Crystal record: CoPb2I6 (C2/m)

CoPb2I6 was modelled from MgPb2I6 (C2/m) by replacing Mg by Co.

Method
r2SCAN+rVV10: meta-GGA DFT (our DFT code), gave the structure
HSE06: hybrid DFT (VASP), at the r2SCAN+rVV10 geometry

Computing times, on virtual CPUs of a shared AMD EPYC server
Method | k-points | One run
r2SCAN+rVV10 (our DFT code) | 5×5×2 | 1.9 min on 2 CPUs
MS0 (VASP) | 5×5×2 | not given
HISS (our DFT code) | 3×3×1 | 93 s on 2 CPUs
HSE06 (VASP) | 3×3×1 | not given
One run is the wall time to compute the 9-atom cell from scratch, at fixed geometry with those k-points, plus any analysis of its bands, orbitals and charges, which differs between methods.

Spin-orbit coupling is left out of the properties listed below, though the crystal holds I and Pb. The formation energy's elemental references include the I2 molecule. Bulk CoPb2I6 was computed with parallel spins. At its relaxed geometry under rVV10, the lower of two antiparallel starts ends within 15 meV per magnetic atom, so the true order is left open.

Structure
The crystal is monoclinic (C2/m). Its primitive cell in POSCAR format:
CoPb2I6
1.0
-4.3191 0 0
2.1595 1.8526 -7.888
0 -10.4052 0.1741
Co I Pb
1 6 2
Direct
0 0 0
0.9843 0.9686 0.7257
0.0157 0.0314 0.2743
0.6845 0.369 0.6483
0.3155 0.631 0.3517
0.6205 0.2409 0.0151
0.3795 0.7591 0.9849
0.6661 0.3323 0.3284
0.3339 0.6677 0.6716

Stability
At 0 K, r2SCAN+rVV10 finds no imaginary vibration at the zone centre.

Properties
Band gap (eV): r2SCAN+rVV10 gives 0.99, HSE06 gives 2.25
Formation energy (eV/atom): r2SCAN+rVV10 gives −0.807
Spin moment per atom (μB): r2SCAN+rVV10 gives 0.33, HSE06 gives 0.33
Volume per atom (Å³): r2SCAN+rVV10 gives 39.23

In r2SCAN+rVV10 the valence edge is mainly I p; the conduction edge is mainly Co d. LDA in the program VASP disagrees on the band gap, giving 0.00 eV. PBEsol+SOC in the program VASP disagrees on the band gap, giving 0.02 eV. Local-orbital LDA in the program CP2K has no result, as it didn't converge within the allowed steps. mBJ in the program VASP has no result, as it failed a test of convergence.